Relaxed structures from a DFT study of Al on Mo's site in MoS2 (R3m)

They can include metastable forms and reference structures, such as a clean host or a free molecule. Learned potentials proposed many of the starting structures, and made any amorphous part.

A periodic cell (AlMo31S64, charge -2, atomic moments summing to 0.8 μB), relaxed in r2SCAN+rVV10:
96
Lattice="-12.7017 0 0 -6.3508 -11 0 -6.3508 -3.6667 12.3898" pbc="T T T"
Mo -9.582 -10.996 0.004
Mo -14.295 -8.25 0.004
Mo -11.112 -8.248 0.003
Mo -7.964 -8.187 0.003
Mo -4.751 -8.183 0.003
Mo -12.702 -5.499 0.004
Mo -9.514 -5.488 0.002
Mo -6.35 -5.484 0.002
Mo -3.185 -5.488 0.002
Mo -14.314 -2.798 0.004
Mo -11.085 -2.801 0.004
Mo -7.933 -2.749 0.002
Mo -4.765 -2.747 0.002
Al -12.705 -0.016 0.006
Mo -9.467 -0.011 0.004
Mo -6.349 -0.009 0.002
S -15.889 -9.168 1.548
S -6.354 -9.139 1.519
S -11.102 -0.925 1.523
S -1.593 -0.918 1.526
S -12.704 -9.165 1.554
S -9.523 -9.164 1.551
S -14.294 -6.414 1.555
S -11.11 -6.412 1.554
S -7.938 -6.387 1.567
S -4.764 -6.385 1.567
S -12.702 -3.666 1.553
S -9.509 -3.673 1.567
S -6.349 -3.659 1.557
S -3.189 -3.67 1.566
S -7.919 -0.924 1.567
S -4.776 -0.921 1.565
S -19.052 -10.995 4.633
S -15.877 -10.997 4.635
S -12.702 -10.997 4.638
S -9.526 -10.997 4.636
S -17.466 -8.245 4.635
S -14.291 -8.247 4.636
S -11.113 -8.246 4.636
S -7.937 -8.245 4.635
S -15.878 -5.495 4.638
S -12.701 -5.495 4.636
S -9.525 -5.495 4.638
S -6.351 -5.495 4.639
S -14.29 -2.745 4.635
S -11.113 -2.745 4.635
S -7.938 -2.746 4.639
S -4.763 -2.746 4.639
Mo -19.052 -12.829 6.19
Mo -15.877 -12.829 6.192
Mo -12.701 -12.829 6.195
Mo -9.526 -12.829 6.192
Mo -17.465 -10.079 6.19
Mo -14.289 -10.08 6.192
Mo -11.114 -10.08 6.192
Mo -7.938 -10.079 6.19
Mo -15.878 -7.329 6.192
Mo -12.702 -7.329 6.19
Mo -9.525 -7.329 6.192
Mo -6.351 -7.329 6.192
Mo -14.29 -4.579 6.191
Mo -11.113 -4.579 6.191
Mo -7.938 -4.579 6.195
Mo -4.763 -4.579 6.195
S -19.052 -10.996 7.746
S -15.878 -10.996 7.748
S -12.702 -10.996 7.75
S -9.526 -10.996 7.748
S -17.465 -8.246 7.748
S -14.289 -8.246 7.746
S -11.114 -8.245 7.746
S -7.939 -8.246 7.748
S -15.877 -5.496 7.749
S -12.702 -5.496 7.746
S -9.526 -5.496 7.749
S -14.289 -2.746 7.748
S -11.114 -2.746 7.748
S -6.351 -5.496 7.752
S -7.939 -2.746 7.752
S -4.763 -2.746 7.752
S -22.24 -12.835 10.85
S -19.055 -12.831 10.842
S -15.874 -12.831 10.846
S -20.644 -10.081 10.842
S -17.462 -10.079 10.842
S -14.289 -10.055 10.828
S -11.114 -10.053 10.828
S -19.053 -7.333 10.846
S -15.862 -7.338 10.829
S -12.7 -7.325 10.836
S -9.538 -7.336 10.829
S -14.271 -4.59 10.829
S -11.126 -4.586 10.83
S -12.704 -12.807 10.878
S -17.455 -4.59 10.878
S -7.942 -4.583 10.875

A periodic cell (AlMo15S32, charge +1), relaxed in HSE06:
48
Lattice="6.3508 -3.6667 -6.1949 0 7.3333 -6.1949 6.3508 3.6667 6.1949" pbc="T T T"
S 3.233 3.649 -7.751
S 6.356 -1.787 -7.708
S 4.777 0.949 -7.735
S 9.5 3.647 -7.75
S 6.366 3.676 -7.735
S 1.65 6.385 -7.712
S 11.077 6.393 -7.704
Mo 4.778 -0.865 -6.194
Mo 3.189 1.841 -6.195
Mo 6.37 1.85 -6.194
Mo 11.019 4.547 -6.195
Mo 1.719 4.571 -6.198
Mo 4.787 4.586 -6.197
Mo 7.946 4.589 -6.196
Al 0.011 7.32 -6.196
S 6.357 -1.8 -4.69
S 4.776 0.949 -4.651
S 7.963 0.936 -4.653
S 6.366 3.679 -4.655
S 1.652 6.384 -4.683
S 4.795 6.426 -4.652
S 11.065 6.385 -4.679
S 9.498 3.646 -4.639
S 3.233 3.65 -4.641
S 7.92 6.418 -4.64
S 7.921 -0.917 -1.555
S 4.796 -0.909 -1.546
S 3.195 1.848 -1.547
S 6.369 1.847 -1.531
S 9.542 1.833 -1.535
S 1.611 4.604 -1.54
S 4.791 4.599 -1.538
S 7.95 4.6 -1.54
S 6.358 7.391 -1.508
Mo 3.258 0.033 -0.004
Mo 6.367 0.003 -0.001
Mo 9.438 0.011 -0.003
Mo 1.624 2.781 0
Mo 4.772 2.762 -0.002
Mo 7.969 2.766 0
Mo 3.194 5.504 0
Mo 6.375 5.52 -0.001
S 3.196 1.847 1.543
S 6.368 1.847 1.53
S 9.541 1.833 1.534
S 4.794 4.598 1.538
S 7.948 4.601 1.542
S 6.359 7.394 1.506

A periodic cell (AlMo15S32, net moment 1 μB), relaxed in HSE06:
48
Lattice="6.3508 -3.6667 -6.1949 0 7.3333 -6.1949 6.3508 3.6667 6.1949" pbc="T T T"
S 6.351 -1.784 -7.713
S 4.765 0.953 -7.745
S 7.943 0.952 -7.744
S 3.203 3.653 -7.748
S 6.353 3.673 -7.733
S 9.504 3.654 -7.745
S 1.612 6.401 -7.705
S 4.788 6.408 -7.746
S 7.917 6.407 -7.745
S 11.091 6.402 -7.703
Mo 7.956 -0.851 -6.199
Mo 4.753 -0.845 -6.198
Mo 3.182 1.837 -6.196
Mo 6.354 1.845 -6.196
Mo 9.525 1.837 -6.196
Mo 1.651 4.537 -6.195
Mo 11.059 4.535 -6.194
Mo 4.771 4.584 -6.196
Mo 7.934 4.584 -6.195
Mo 3.25 7.318 -6.197
Mo 6.353 7.331 -6.195
Mo 9.451 7.314 -6.194
S 6.352 -1.792 -4.689
S 6.352 3.672 -4.658
S 1.614 6.4 -4.685
S 11.085 6.398 -4.681
S 7.943 0.948 -4.649
S 4.765 0.951 -4.646
S 3.205 3.651 -4.643
S 9.502 3.651 -4.643
S 4.787 6.409 -4.645
S 7.915 6.407 -4.642
S 3.171 1.836 -1.529
S 6.354 1.834 -1.536
S 9.535 1.832 -1.525
S 4.769 4.584 -1.536
S 7.939 4.583 -1.535
S 6.351 7.343 -1.521
Mo 4.766 2.749 -0.001
Mo 7.941 2.75 0
Mo 6.355 5.498 0.001
Al 6.352 10.994 -0.002
S 3.17 1.836 1.524
S 6.354 1.834 1.536
S 9.537 1.833 1.524
S 4.768 4.582 1.537
S 7.94 4.582 1.538
S 6.353 7.344 1.522

A periodic cell (AlMo15S32, charge -2, net moment 1 μB), relaxed in HSE06:
48
Lattice="6.3508 -3.6667 -6.1949 0 7.3333 -6.1949 6.3508 3.6667 6.1949" pbc="T T T"
S 4.794 6.401 -7.751
S 6.353 -1.778 -7.7
S 4.768 0.945 -7.748
S 7.938 0.962 -7.749
S 3.198 3.656 -7.749
S 6.358 3.677 -7.732
S 9.52 3.666 -7.746
S 1.606 6.397 -7.695
S 7.939 6.418 -7.737
S 11.125 6.415 -7.704
Mo 7.934 -0.832 -6.199
Mo 3.202 1.847 -6.199
Mo 6.354 1.848 -6.199
Mo 9.514 1.849 -6.198
Mo 4.77 4.583 -6.199
Mo 7.948 4.587 -6.199
Mo 3.261 7.295 -6.198
Mo 6.354 7.317 -6.197
S 6.353 -1.781 -4.699
S 6.359 3.677 -4.665
S 1.609 6.394 -4.698
S 7.938 6.416 -4.657
S 11.124 6.413 -4.69
S 4.768 0.945 -4.648
S 7.938 0.961 -4.647
S 3.199 3.654 -4.646
S 9.519 3.664 -4.649
S 4.795 6.4 -4.643
S 3.152 1.826 -1.52
S 6.345 1.831 -1.528
S 9.52 1.839 -1.536
S 4.757 4.582 -1.531
S 7.946 4.587 -1.53
S 6.354 7.322 -1.532
Mo 9.476 0.021 -0.002
Mo 4.754 2.747 -0.001
Mo 7.94 2.751 -0.001
Mo 11.077 2.807 -0.004
Mo 6.351 5.493 0
Mo 4.749 8.191 -0.002
Mo 7.97 8.176 -0.003
Al 6.349 10.973 -0.003
S 3.152 1.825 1.514
S 6.346 1.83 1.527
S 9.522 1.84 1.531
S 4.756 4.581 1.531
S 7.949 4.586 1.529
S 6.354 7.323 1.527

A periodic cell (AlMo15S32, charge -3), relaxed in HSE06:
48
Lattice="6.3508 -3.6667 -6.1949 0 7.3333 -6.1949 6.3508 3.6667 6.1949" pbc="T T T"
Al 6.353 3.669 -12.376
S 6.352 -1.813 -7.68
S 4.77 0.936 -7.731
S 7.934 0.936 -7.731
S 3.199 3.659 -7.73
S 6.352 3.667 -7.715
S 9.504 3.659 -7.729
S 1.596 6.409 -7.669
S 4.779 6.408 -7.722
S 7.926 6.408 -7.722
S 11.108 6.409 -7.67
Mo 4.724 -0.86 -6.179
Mo 7.98 -0.86 -6.178
Mo 3.204 1.846 -6.18
Mo 6.352 1.835 -6.181
Mo 9.5 1.847 -6.18
Mo 1.625 4.518 -6.178
Mo 11.079 4.519 -6.178
Mo 4.769 4.579 -6.18
Mo 7.936 4.58 -6.179
Mo 3.246 7.34 -6.176
Mo 6.352 7.308 -6.177
Mo 9.459 7.34 -6.176
S 6.352 -1.815 -4.68
S 1.597 6.406 -4.684
S 11.107 6.407 -4.683
S 4.771 0.937 -4.629
S 7.933 0.938 -4.628
S 3.201 3.657 -4.628
S 6.352 3.666 -4.646
S 9.503 3.657 -4.628
S 4.78 6.406 -4.632
S 7.925 6.406 -4.632
S 3.181 1.834 -1.508
S 6.351 1.826 -1.507
S 9.521 1.834 -1.508
S 4.756 4.589 -1.51
S 7.946 4.589 -1.51
S 6.351 7.333 -1.508
Mo 4.764 2.752 0.019
Mo 7.939 2.752 0.019
Mo 6.352 5.5 0.018
S 3.18 1.835 1.545
S 6.352 1.826 1.546
S 9.523 1.835 1.545
S 4.755 4.59 1.548
S 7.949 4.59 1.547
S 6.352 7.334 1.542

A periodic cell (AlMo15S32, charge +3), relaxed in HSE06:
48
Lattice="6.3508 -3.6667 -6.1949 0 7.3333 -6.1949 6.3508 3.6667 6.1949" pbc="T T T"
S 4.8 6.405 -7.755
S 7.905 6.405 -7.754
S 6.352 -1.761 -7.724
S 4.754 0.958 -7.742
S 7.95 0.959 -7.743
S 3.195 3.648 -7.738
S 9.509 3.649 -7.738
S 6.352 3.671 -7.733
S 1.632 6.403 -7.717
S 11.077 6.406 -7.715
Al 6.351 -3.644 -6.186
Mo 4.76 -0.833 -6.197
Mo 7.945 -0.832 -6.198
Mo 6.352 1.842 -6.194
Mo 1.653 4.549 -6.194
Mo 11.052 4.549 -6.196
Mo 4.771 4.586 -6.194
Mo 7.934 4.585 -6.194
Mo 3.26 7.284 -6.201
Mo 9.444 7.285 -6.2
S 6.352 -1.773 -4.677
S 3.196 3.647 -4.651
S 9.509 3.646 -4.651
S 6.352 3.672 -4.654
S 1.639 6.397 -4.669
S 11.064 6.396 -4.668
S 4.752 0.956 -4.648
S 7.953 0.956 -4.648
S 4.799 6.409 -4.635
S 7.906 6.408 -4.635
S 6.352 1.836 -1.554
S 3.157 1.826 -1.53
S 9.546 1.827 -1.529
S 4.774 4.569 -1.549
S 7.929 4.57 -1.548
S 6.353 7.347 -1.527
Mo 6.352 0.017 0
Mo 4.767 2.739 -0.005
Mo 7.938 2.739 -0.004
Mo 3.195 5.492 -0.002
Mo 6.352 5.503 -0.006
Mo 9.509 5.492 -0.001
S 3.161 1.827 1.521
S 6.352 1.839 1.548
S 9.544 1.827 1.522
S 4.779 4.569 1.541
S 7.925 4.57 1.541
S 6.351 7.345 1.522

A periodic cell (AlMo15S32, charge +2, net moment 1 μB), relaxed in HSE06:
48
Lattice="6.3508 -3.6667 -6.1949 0 7.3333 -6.1949 6.3508 3.6667 6.1949" pbc="T T T"
S 7.924 6.409 -7.75
S 6.364 -1.737 -7.718
S 4.77 0.978 -7.745
S 7.961 0.976 -7.744
S 3.197 3.658 -7.74
S 6.364 3.68 -7.732
S 1.628 6.414 -7.715
S 4.803 6.409 -7.749
S 11.103 6.415 -7.718
Al 6.363 -3.632 -6.195
Mo 4.776 -0.807 -6.197
Mo 7.956 -0.809 -6.197
Mo 3.182 1.838 -6.194
Mo 6.366 1.854 -6.192
Mo 1.626 4.543 -6.196
Mo 4.779 4.591 -6.195
Mo 7.952 4.591 -6.196
Mo 3.258 7.282 -6.196
Mo 9.47 7.28 -6.201
S 6.364 -1.74 -4.678
S 6.366 3.684 -4.657
S 1.63 6.413 -4.675
S 11.1 6.413 -4.678
S 4.768 0.974 -4.642
S 7.964 0.974 -4.643
S 3.197 3.66 -4.648
S 9.535 3.661 -4.649
S 4.805 6.41 -4.641
S 7.927 6.409 -4.642
S 3.161 1.832 -1.521
S 6.365 1.84 -1.55
S 9.569 1.832 -1.523
S 4.782 4.57 -1.539
S 7.95 4.571 -1.539
S 3.182 7.325 -1.547
S 6.365 7.322 -1.536
Mo 6.365 0.023 0
Mo 4.78 2.739 0.001
Mo 7.951 2.739 0
Mo 3.2 5.505 0
Mo 6.366 5.493 -0.001
Mo 4.754 8.208 -0.004
S 3.162 1.834 1.521
S 9.571 1.83 1.518
S 4.784 4.57 1.541
S 7.948 4.57 1.541
S 6.364 7.325 1.532
S 6.367 1.84 1.551

A periodic cell (AlMo15S32, charge -1), relaxed in HSE06:
48
Lattice="6.3508 -3.6667 -6.1949 0 7.3333 -6.1949 6.3508 3.6667 6.1949" pbc="T T T"
S 6.354 -1.754 -7.703
S 4.767 0.962 -7.748
S 7.941 0.963 -7.748
S 3.189 3.656 -7.744
S 6.354 3.683 -7.735
S 1.609 6.393 -7.701
S 4.784 6.411 -7.738
S 7.924 6.41 -7.739
S 11.1 6.393 -7.704
Mo 4.765 -0.841 -6.201
Mo 7.944 -0.841 -6.201
Mo 3.192 1.842 -6.197
Mo 9.518 1.842 -6.197
Mo 6.355 1.858 -6.199
Mo 4.764 4.581 -6.199
Mo 7.945 4.581 -6.2
Mo 3.243 7.319 -6.196
Mo 6.355 7.33 -6.197
Mo 9.466 7.319 -6.2
S 6.354 -1.758 -4.699
S 6.355 3.684 -4.663
S 1.612 6.394 -4.692
S 4.785 6.409 -4.655
S 7.927 6.409 -4.656
S 11.099 6.395 -4.695
S 4.769 0.96 -4.648
S 7.94 0.96 -4.648
S 3.193 3.655 -4.65
S 9.516 3.656 -4.65
S 3.16 1.825 -1.529
S 6.353 1.837 -1.53
S 9.547 1.826 -1.53
S 4.762 4.58 -1.531
S 7.946 4.58 -1.531
S 3.168 7.322 -1.549
S 6.354 7.321 -1.534
Mo 4.753 2.743 0
Mo 7.956 2.744 -0.001
Mo 6.354 5.488 0.001
Mo 4.747 8.189 -0.003
Mo 7.963 8.19 -0.002
Al 6.353 10.977 -0.003
S 3.158 1.826 1.525
S 6.355 1.836 1.529
S 9.55 1.825 1.522
S 4.761 4.579 1.533
S 7.948 4.579 1.533
S 6.354 7.323 1.531

A periodic cell (AlMo15S32, charge +1, net moment 2 μB), relaxed in HSE06:
48
Lattice="6.3508 -3.6667 -6.1949 0 7.3333 -6.1949 6.3508 3.6667 6.1949" pbc="T T T"
S 3.201 3.646 -7.751
S 4.799 6.399 -7.756
S 6.348 -1.761 -7.713
S 4.762 0.958 -7.748
S 7.945 0.967 -7.744
S 6.357 3.677 -7.733
S 1.626 6.395 -7.708
S 7.924 6.412 -7.745
S 11.102 6.409 -7.717
Mo 4.743 -0.841 -6.199
Mo 7.928 -0.826 -6.2
Mo 3.179 1.835 -6.196
Mo 6.35 1.85 -6.196
Mo 1.645 4.526 -6.197
Mo 11.079 4.541 -6.199
Mo 4.767 4.584 -6.197
Mo 7.944 4.587 -6.199
Mo 3.269 7.278 -6.2
Mo 9.466 7.323 -6.201
S 6.349 -1.765 -4.687
S 6.359 3.68 -4.661
S 1.631 6.393 -4.685
S 7.926 6.412 -4.651
S 11.099 6.408 -4.679
S 4.761 0.956 -4.644
S 7.947 0.964 -4.649
S 3.202 3.646 -4.641
S 9.518 3.658 -4.649
S 4.8 6.401 -4.639
S 3.167 7.323 -1.551
S 3.147 1.817 -1.523
S 6.348 1.836 -1.542
S 9.533 1.834 -1.535
S 4.767 4.572 -1.539
S 7.938 4.579 -1.539
S 6.356 7.332 -1.53
Al 0.009 0.001 0.001
Mo 6.349 0.005 -0.003
Mo 4.752 2.739 -0.002
Mo 7.937 2.747 -0.002
Mo 3.185 5.504 -0.002
Mo 6.351 5.492 -0.001
S 3.147 1.817 1.515
S 6.349 1.836 1.538
S 9.534 1.833 1.528
S 4.768 4.572 1.538
S 7.938 4.578 1.537
S 6.356 7.334 1.525

A periodic cell (AlMo15S32, net moment 3 μB), relaxed in HSE06:
48
Lattice="6.3508 -3.6667 -6.1949 0 7.3333 -6.1949 6.3508 3.6667 6.1949" pbc="T T T"
S 6.354 -1.786 -7.712
S 4.765 0.952 -7.748
S 7.943 0.952 -7.748
S 3.204 3.654 -7.75
S 6.354 3.671 -7.736
S 9.504 3.654 -7.75
S 1.615 6.404 -7.707
S 4.79 6.408 -7.749
S 7.918 6.407 -7.749
S 11.093 6.404 -7.708
Mo 4.751 -0.841 -6.199
Mo 7.958 -0.841 -6.198
Mo 3.183 1.838 -6.198
Mo 6.355 1.843 -6.198
Mo 1.65 4.534 -6.197
Mo 11.059 4.534 -6.198
Mo 4.775 4.584 -6.198
Mo 7.935 4.584 -6.198
Mo 3.253 7.309 -6.197
Mo 6.355 7.329 -6.197
Mo 9.457 7.309 -6.198
S 6.355 -1.791 -4.688
S 6.354 3.67 -4.66
S 1.619 6.4 -4.684
S 11.089 6.399 -4.684
S 4.765 0.951 -4.647
S 7.944 0.952 -4.647
S 3.205 3.652 -4.645
S 9.504 3.652 -4.645
S 4.791 6.407 -4.644
S 7.918 6.407 -4.644
S 3.17 1.835 -1.524
S 6.354 1.832 -1.539
S 9.537 1.835 -1.525
S 4.768 4.583 -1.539
S 7.94 4.583 -1.539
S 6.354 7.343 -1.524
Al 0.003 0 0
Mo 4.771 2.751 -0.002
Mo 7.938 2.75 -0.002
Mo 3.175 5.504 -0.004
Mo 6.355 5.497 -0.002
S 3.171 1.836 1.52
S 6.354 1.832 1.536
S 9.538 1.835 1.519
S 4.769 4.583 1.535
S 7.94 4.582 1.535
S 6.354 7.343 1.518

A periodic cell (AlMo15S32, charge +1), relaxed in DD-RSH-CAM:
48
Lattice="6.3508 -3.6667 -6.1949 0 7.3333 -6.1949 6.3508 3.6667 6.1949" pbc="T T T"
S 6.355 -1.786 -7.709
S 4.777 0.948 -7.734
S 3.231 3.65 -7.75
S 9.502 3.648 -7.748
S 6.367 3.677 -7.734
S 1.649 6.385 -7.713
S 11.077 6.394 -7.707
Mo 4.775 -0.867 -6.194
Mo 3.188 1.84 -6.194
Mo 6.371 1.85 -6.194
Mo 11.026 4.549 -6.195
Mo 1.714 4.572 -6.198
Mo 4.786 4.587 -6.197
Mo 7.947 4.59 -6.196
Al 0.01 7.319 -6.196
S 6.356 -1.8 -4.689
S 4.776 0.949 -4.652
S 7.963 0.936 -4.653
S 6.367 3.68 -4.656
S 1.652 6.385 -4.68
S 4.796 6.427 -4.653
S 11.065 6.386 -4.676
S 9.501 3.647 -4.641
S 3.231 3.651 -4.642
S 7.921 6.419 -4.64
S 7.922 -0.916 -1.555
S 4.796 -0.908 -1.545
S 3.194 1.848 -1.547
S 6.369 1.848 -1.532
S 9.541 1.834 -1.536
S 1.611 4.604 -1.539
S 4.791 4.598 -1.538
S 7.951 4.6 -1.54
S 6.357 7.388 -1.511
Mo 3.256 0.031 -0.004
Mo 6.367 0.005 0
Mo 9.439 0.013 -0.003
Mo 1.625 2.78 0
Mo 4.771 2.76 -0.002
Mo 7.969 2.765 0
Mo 3.196 5.504 0
Mo 6.375 5.52 -0.002
S 3.196 1.847 1.543
S 6.368 1.847 1.53
S 9.539 1.833 1.536
S 4.794 4.597 1.538
S 7.948 4.6 1.542
S 6.358 7.392 1.507

A periodic cell (AlMo15S32, charge -1, net moment 2 μB), relaxed in DD-RSH-CAM:
48
Lattice="6.3508 -3.6667 -6.1949 0 7.3333 -6.1949 6.3508 3.6667 6.1949" pbc="T T T"
S 6.353 -1.77 -7.707
S 4.766 0.966 -7.749
S 7.943 0.965 -7.748
S 3.184 3.664 -7.745
S 6.354 3.678 -7.733
S 1.601 6.407 -7.706
S 4.786 6.406 -7.745
S 7.921 6.405 -7.745
S 11.107 6.407 -7.708
Mo 4.757 -0.825 -6.2
Mo 7.953 -0.827 -6.2
Mo 3.187 1.849 -6.198
Mo 9.524 1.848 -6.198
Mo 6.355 1.852 -6.199
Mo 4.767 4.584 -6.198
Mo 7.942 4.584 -6.198
Mo 3.239 7.295 -6.196
Mo 6.355 7.33 -6.197
Mo 9.469 7.294 -6.198
S 6.353 -1.771 -4.693
S 6.355 3.678 -4.664
S 1.603 6.405 -4.686
S 11.106 6.406 -4.687
S 4.766 0.964 -4.648
S 7.943 0.963 -4.648
S 3.186 3.662 -4.65
S 9.524 3.662 -4.649
S 4.787 6.404 -4.649
S 7.922 6.403 -4.648
S 3.161 1.829 -1.52
S 6.354 1.831 -1.537
S 9.547 1.829 -1.52
S 4.763 4.577 -1.534
S 7.946 4.578 -1.534
S 3.173 7.33 -1.55
S 6.353 7.312 -1.539
Mo 4.768 2.745 -0.001
Mo 7.942 2.745 -0.002
Mo 6.355 5.487 -0.001
Mo 4.763 8.185 -0.002
Mo 7.946 8.185 -0.002
Al 6.354 10.983 -0.002
S 3.16 1.83 1.515
S 6.355 1.831 1.535
S 9.549 1.829 1.514
S 4.762 4.576 1.533
S 7.948 4.576 1.533
S 6.354 7.312 1.535

A periodic cell (AlMo15S32, charge -2, net moment 1 μB), relaxed in DD-RSH-CAM:
48
Lattice="6.3508 -3.6667 -6.1949 0 7.3333 -6.1949 6.3508 3.6667 6.1949" pbc="T T T"
S 6.354 -1.779 -7.706
S 4.771 0.952 -7.75
S 7.937 0.952 -7.75
S 3.195 3.659 -7.748
S 6.354 3.677 -7.733
S 9.513 3.659 -7.748
S 1.601 6.401 -7.699
S 4.78 6.411 -7.741
S 7.928 6.411 -7.741
S 11.108 6.4 -7.701
Mo 4.752 -0.85 -6.2
Mo 7.957 -0.85 -6.2
Mo 3.202 1.846 -6.199
Mo 6.355 1.848 -6.201
Mo 9.508 1.847 -6.198
Mo 1.625 4.525 -6.196
Mo 4.768 4.582 -6.199
Mo 7.942 4.583 -6.2
Mo 3.242 7.327 -6.196
Mo 6.355 7.317 -6.197
Mo 9.467 7.327 -6.198
S 6.354 -1.782 -4.695
S 6.355 3.678 -4.666
S 1.604 6.4 -4.691
S 4.782 6.409 -4.653
S 7.929 6.409 -4.653
S 11.106 6.401 -4.692
S 4.773 0.951 -4.648
S 7.936 0.952 -4.648
S 3.199 3.657 -4.647
S 9.511 3.658 -4.647
S 3.168 1.83 -1.528
S 6.353 1.832 -1.528
S 9.539 1.83 -1.529
S 4.76 4.585 -1.529
S 7.947 4.586 -1.53
S 6.354 7.332 -1.528
Mo 4.757 2.747 -0.001
Mo 7.951 2.747 -0.002
Mo 6.354 5.498 0
Mo 4.733 8.192 -0.002
Al 6.354 10.981 -0.002
S 3.167 1.83 1.524
S 6.355 1.832 1.526
S 9.541 1.83 1.523
S 4.758 4.585 1.53
S 7.95 4.584 1.529
S 6.354 7.333 1.525

A periodic cell (AlMo15S32, charge -3), relaxed in DD-RSH-CAM:
48
Lattice="6.3508 -3.6667 -6.1949 0 7.3333 -6.1949 6.3508 3.6667 6.1949" pbc="T T T"
Al 6.353 3.67 -12.375
S 6.352 -1.813 -7.681
S 4.77 0.936 -7.731
S 7.934 0.937 -7.73
S 3.2 3.659 -7.73
S 6.352 3.668 -7.715
S 9.504 3.659 -7.729
S 1.595 6.409 -7.67
S 4.779 6.408 -7.721
S 7.926 6.408 -7.721
S 11.109 6.409 -7.671
Mo 4.727 -0.86 -6.178
Mo 7.977 -0.859 -6.178
Mo 3.204 1.846 -6.18
Mo 6.352 1.835 -6.182
Mo 9.5 1.847 -6.18
Mo 1.627 4.52 -6.178
Mo 11.077 4.521 -6.178
Mo 4.769 4.579 -6.18
Mo 7.936 4.579 -6.18
Mo 3.245 7.337 -6.175
Mo 6.352 7.307 -6.177
Mo 9.46 7.337 -6.175
S 6.352 -1.814 -4.678
S 1.597 6.406 -4.683
S 11.107 6.407 -4.682
S 4.771 0.938 -4.629
S 7.933 0.938 -4.629
S 3.201 3.656 -4.629
S 6.352 3.666 -4.647
S 9.503 3.657 -4.628
S 4.78 6.405 -4.633
S 7.925 6.406 -4.632
S 3.18 1.834 -1.506
S 6.351 1.826 -1.506
S 9.523 1.833 -1.507
S 4.756 4.589 -1.509
S 7.946 4.589 -1.51
S 6.351 7.335 -1.507
Mo 4.764 2.752 0.019
Mo 7.94 2.752 0.019
Mo 6.352 5.501 0.018
S 3.179 1.834 1.544
S 6.352 1.826 1.546
S 9.525 1.834 1.543
S 4.755 4.59 1.547
S 7.949 4.59 1.547
S 6.352 7.336 1.54

A periodic cell (AlMo15S32, charge +3), relaxed in DD-RSH-CAM:
48
Lattice="6.3508 -3.6667 -6.1949 0 7.3333 -6.1949 6.3508 3.6667 6.1949" pbc="T T T"
S 4.798 6.407 -7.753
S 7.907 6.407 -7.752
S 6.352 -1.76 -7.727
S 4.753 0.957 -7.74
S 7.951 0.957 -7.741
S 3.191 3.65 -7.734
S 6.352 3.671 -7.732
S 9.513 3.651 -7.734
S 1.63 6.405 -7.719
S 11.078 6.408 -7.718
Al 6.351 -3.642 -6.186
Mo 4.759 -0.84 -6.197
Mo 7.946 -0.839 -6.198
Mo 6.352 1.84 -6.194
Mo 1.643 4.553 -6.194
Mo 4.77 4.586 -6.194
Mo 7.935 4.586 -6.194
Mo 11.062 4.553 -6.195
Mo 3.256 7.288 -6.201
Mo 9.449 7.289 -6.201
S 6.353 -1.772 -4.673
S 4.75 0.955 -4.65
S 7.955 0.955 -4.651
S 3.192 3.648 -4.655
S 9.513 3.647 -4.655
S 6.352 3.672 -4.655
S 1.638 6.399 -4.666
S 11.065 6.398 -4.665
S 4.798 6.41 -4.636
S 7.908 6.41 -4.637
S 6.352 1.836 -1.555
S 3.159 1.827 -1.532
S 9.544 1.829 -1.532
S 4.775 4.568 -1.55
S 7.929 4.569 -1.548
S 6.353 7.343 -1.53
Mo 6.352 0.02 0.001
Mo 4.767 2.737 -0.006
Mo 7.938 2.737 -0.004
Mo 3.198 5.49 -0.003
Mo 6.352 5.503 -0.007
Mo 9.506 5.49 -0.001
S 3.163 1.829 1.524
S 6.352 1.839 1.549
S 9.542 1.829 1.525
S 4.78 4.568 1.541
S 7.924 4.568 1.541
S 6.351 7.34 1.525

A periodic cell (AlMo15S32, charge +2, net moment 1 μB), relaxed in DD-RSH-CAM:
48
Lattice="6.3508 -3.6667 -6.1949 0 7.3333 -6.1949 6.3508 3.6667 6.1949" pbc="T T T"
S 6.364 -1.737 -7.721
S 4.77 0.976 -7.743
S 7.962 0.974 -7.742
S 3.196 3.658 -7.739
S 6.364 3.679 -7.73
S 1.627 6.415 -7.718
S 4.802 6.41 -7.748
S 7.925 6.409 -7.749
S 11.103 6.416 -7.721
Al 6.363 -3.63 -6.195
Mo 4.776 -0.813 -6.197
Mo 7.957 -0.816 -6.196
Mo 3.181 1.836 -6.194
Mo 6.366 1.852 -6.192
Mo 1.624 4.546 -6.196
Mo 4.778 4.591 -6.195
Mo 7.953 4.591 -6.196
Mo 3.255 7.286 -6.196
Mo 9.473 7.284 -6.202
S 6.364 -1.741 -4.675
S 6.366 3.684 -4.658
S 9.536 3.661 -4.651
S 1.63 6.414 -4.672
S 11.1 6.414 -4.675
S 4.768 0.972 -4.643
S 7.965 0.972 -4.644
S 3.196 3.66 -4.649
S 4.803 6.411 -4.642
S 7.929 6.411 -4.644
S 3.163 1.834 -1.524
S 6.365 1.841 -1.55
S 9.568 1.833 -1.526
S 4.783 4.57 -1.54
S 7.949 4.57 -1.539
S 3.184 7.324 -1.545
S 6.365 7.321 -1.537
Mo 6.365 0.024 0
Mo 4.78 2.738 0.001
Mo 7.952 2.739 0
Mo 3.201 5.504 0.001
Mo 6.367 5.494 -0.001
Mo 4.757 8.212 -0.004
S 3.164 1.835 1.523
S 9.569 1.831 1.52
S 4.785 4.57 1.541
S 7.947 4.569 1.541
S 6.364 7.324 1.532
S 6.367 1.84 1.551
